Relaxed structures: Pt2ZnCoO4

Biaxial strain was applied to Pt2ZnCoO4 in the (100) plane. Positive strain is tensile. Indices refer to the conventional cell of the ordered crystal (P2/m). The atoms and the rest of the lattice relaxed, so that the only stress is the imposed one.

Pt2ZnCoO4 (P2/m), -1% biaxial strain in the (100) plane, relaxed in PBEsol:
{"group": "P2/m", "cell": {"a": 5.053, "b": 2.798, "c": 6.175, "beta": 105.22}, "sites": [["Co", "1f", 0, 0.5, 0.5], ["O", "2m", 0.0969, 0, 0.3313], ["O", "2n", 0.3625, 0.5, 0.6739], ["Pt", "1a", 0, 0, 0], ["Pt", "1e", 0.5, 0.5, 0], ["Zn", "1g", 0.5, 0, 0.5]]}

Pt2ZnCoO4 (P2/m), -2% biaxial strain in the (100) plane, relaxed in PBEsol:
{"group": "P2/m", "cell": {"a": 5.092, "b": 2.769, "c": 6.113, "beta": 104.52}, "sites": [["Co", "1f", 0, 0.5, 0.5], ["O", "2m", 0.1009, 0, 0.3316], ["O", "2n", 0.3581, 0.5, 0.6734], ["Pt", "1a", 0, 0, 0], ["Pt", "1e", 0.5, 0.5, 0], ["Zn", "1g", 0.5, 0, 0.5]]}

Pt2ZnCoO4 (P2/m), -3% biaxial strain in the (100) plane, relaxed in PBEsol:
{"group": "P2/m", "cell": {"a": 5.134, "b": 2.741, "c": 6.051, "beta": 103.82}, "sites": [["Co", "1f", 0, 0.5, 0.5], ["O", "2m", 0.1052, 0, 0.332], ["O", "2n", 0.3535, 0.5, 0.673], ["Pt", "1a", 0, 0, 0], ["Pt", "1e", 0.5, 0.5, 0], ["Zn", "1g", 0.5, 0, 0.5]]}

Pt2ZnCoO4 (P2/m), -3% biaxial strain in the (100) plane, other dimensions held, relaxed in PBEsol:
{"group": "P2/m", "cell": {"a": 5.008, "b": 2.741, "c": 6.051, "beta": 105.43}, "sites": [["Co", "1f", 0, 0.5, 0.5], ["O", "2m", 0.0996, 0, 0.3321], ["O", "2n", 0.3611, 0.5, 0.6727], ["Pt", "1a", 0, 0, 0], ["Pt", "1e", 0.5, 0.5, 0], ["Zn", "1g", 0.5, 0, 0.5]]}
